Relaxed structures: IrNiCu3Al5

Shear strain was applied to IrNiCu3Al5 between [100] and [010]. The strain is the decrease of the right angle between them, in hundredths of a radian. Indices refer to the conventional cell of the ordered crystal (Cm). Only the atoms relaxed in the strained cells.

IrNiCu3Al5 (Cm), relaxed in PBEsol (VASP):
{"group": "Cm", "cell": {"a": 12.07, "b": 4.034, "c": 6.681, "beta": 122.63}, "sites": [["Al", "2a", 0.1203, 0.5, 0.229], ["Al", "2a", 0.1566, 0, 0.8526], ["Al", "2a", 0.353, 0.5, 0.1444], ["Al", "2a", 0.3806, 0, 0.7888], ["Al", "2a", 0.4984, 0, 0.5107], ["Cu", "2a", 0.097, 0, 0.4278], ["Cu", "2a", 0.2589, 0, 0.2904], ["Cu", "2a", 0.3901, 0.5, 0.5477], ["Ir", "2a", 0.2374, 0.5, 0.7131], ["Ni", "2a", 0.0077, 0, 0.9956]]}

IrNiCu3Al5 (Cm), +1.5% shear strain between [100] and [010], relaxed in r2SCAN (VASP):
10
Lattice="-0.0303 -4.0386 0 6.0542 2.0646 -0.0034 2.4466 2.0376 5.6339" pbc="T T T"
Al 3.717 -1.993 0.809
Al 0.604 -2.017 1.297
Cu 2.079 0.011 1.631
Cu 5.667 2.064 2.402
Al 4.18 0.034 2.879
Cu 2.732 -1.996 3.087
Ir 6.337 0.047 4.022
Al 7.813 2.071 4.434
Al 4.876 2.066 4.798
Ni 2.557 2.036 5.611

IrNiCu3Al5 (Cm), +1.5% shear strain between [100] and [010], relaxed in PBEsol (VASP):
10
Lattice="-0.0303 -4.0339 0 6.05 2.0622 -0.0004 2.4477 2.0352 5.6267" pbc="T T T"
Al 3.726 -1.99 0.812
Al 0.612 -2.014 1.288
Cu 2.079 0.01 1.634
Cu 5.68 2.063 2.407
Al 4.176 0.034 2.873
Cu 2.719 -1.995 3.081
Ir 6.331 0.047 4.012
Al 7.803 2.069 4.438
Al 4.868 2.064 4.797
Ni 2.557 2.033 5.602

IrNiCu3Al5 (Cm), +3% shear strain between [100] and [010], relaxed in r2SCAN (VASP):
10
Lattice="-0.0606 -4.0386 0 6.0693 2.1099 -0.0034 2.4617 2.0558 5.6339" pbc="T T T"
Al 3.703 -1.966 0.81
Al 0.588 -2.014 1.297
Cu 2.08 0.022 1.631
Cu 5.685 2.11 2.403
Al 4.18 0.067 2.878
Cu 2.715 -1.974 3.087
Ir 6.336 0.094 4.022
Al 7.828 2.124 4.434
Al 4.891 2.113 4.798
Ni 2.573 2.052 5.611

IrNiCu3Al5 (Cm), +3% shear strain between [100] and [010], relaxed in PBEsol (VASP):
10
Lattice="-0.0605 -4.0339 0 6.0651 2.1075 -0.0004 2.4629 2.0534 5.6267" pbc="T T T"
Al 3.712 -1.963 0.813
Al 0.596 -2.012 1.288
Cu 2.08 0.02 1.634
Cu 5.698 2.109 2.407
Al 4.175 0.068 2.872
Cu 2.702 -1.973 3.081
Ir 6.33 0.095 4.013
Al 7.818 2.121 4.438
Al 4.883 2.112 4.797
Ni 2.572 2.049 5.602

IrNiCu3Al5 (Cm), +4.5% shear strain between [100] and [010], relaxed in r2SCAN (VASP):
10
Lattice="-0.0908 -4.0386 0.0001 6.0845 2.1552 -0.0034 2.4769 2.0741 5.6339" pbc="T T T"
Al 3.691 -1.939 0.81
Al 0.571 -2.012 1.297
Cu 2.08 0.032 1.631
Cu 5.703 2.156 2.403
Al 4.18 0.101 2.877
Cu 2.698 -1.952 3.086
Ir 6.334 0.141 4.022
Al 7.843 2.176 4.434
Al 4.905 2.161 4.799
Ni 2.588 2.069 5.611

IrNiCu3Al5 (Cm), +4.5% shear strain between [100] and [010], relaxed in PBEsol (VASP):
10
Lattice="-0.0908 -4.0339 0 6.0802 2.1527 -0.0004 2.478 2.0717 5.6267" pbc="T T T"
Al 3.699 -1.937 0.813
Al 0.58 -2.01 1.288
Cu 2.08 0.031 1.633
Cu 5.717 2.154 2.408
Al 4.175 0.101 2.871
Cu 2.684 -1.951 3.08
Ir 6.328 0.142 4.013
Al 7.832 2.174 4.439
Al 4.898 2.159 4.798
Ni 2.588 2.065 5.602
